Orthorhombic CaLaPd from first principles

CaLaPd was built from CaLaNi (Cmcm) by replacing Ni by Pd.

Method
r2SCAN: meta-GGA DFT, gave the structure
HSE06: hybrid DFT, relaxed for itself
PBEsol: plane-wave DFT, relaxed for itself
SevenNet-l3i5: machine-learned potential, relaxed for itself

Computing times, on virtual CPUs of a shared AMD EPYC server
Method | k-points | One run
r2SCAN | 9×9×9 | 2.4 min on 1 CPU
PBEsol | 9×9×9 | 78 s on 1 CPU
r2SCAN+rVV10 | 9×9×9 | 1.8 min on 1 CPU
HSE06 | 7×7×7 | 1.9 min on 8 CPUs
SevenNet-l3i5 | n/a | under 1 s on 1 CPU
One run is the wall time to compute the 6-atom cell from scratch, at fixed geometry with those k-points, plus any analysis of its bands, orbitals and charges, which differs between methods.

HSE06 tends to make a metal's bands too wide and its moments too large, so a GGA is often nearer to measurement. The density of states is a broadened average over interpolated bands, and can be 20% or more from the value at the Fermi level itself.

Structure
The crystal is orthorhombic (Cmcm). Its primitive cell in fractional coordinates:
a, b, c = 4.046, 4.332, 11.055 Å; α, β, γ = 90°, 79.46°, 90°
Ca 0.1917 0.75 0.6165
Ca 0.8083 0.25 0.3835
Pd 0.0473 0.75 0.9053
Pd 0.9527 0.25 0.0947
La 0.4284 0.75 0.1432
La 0.5716 0.25 0.8568

Properties
Formation energy (eV/atom): r2SCAN gives −0.562, HSE06 gives −0.639, PBEsol gives −0.504, SevenNet-l3i5 gives −0.577
Volume per atom (Å³): r2SCAN gives 31.75, HSE06 gives 32.17, PBEsol gives 30.22, SevenNet-l3i5 gives 31.17
Bulk modulus (GPa): PBEsol gives 36, SevenNet-l3i5 gives 34
Density of states at E_F (states/eV per atom): r2SCAN gives 0.82, HSE06 gives 0.68, PBEsol gives 0.89
Shear modulus (GPa): PBEsol gives 12, SevenNet-l3i5 gives 9
Debye temperature from elasticity (K): PBEsol gives 166, SevenNet-l3i5 gives 146
Highest phonon at Γ (cm⁻¹): r2SCAN gives 170, HSE06 gives 164, PBEsol gives 172, SevenNet-l3i5 gives 154

It has no band gap in r2SCAN. It has none in HSE06 either.

Stability
At 0 K, r2SCAN finds no imaginary vibration at the zone centre.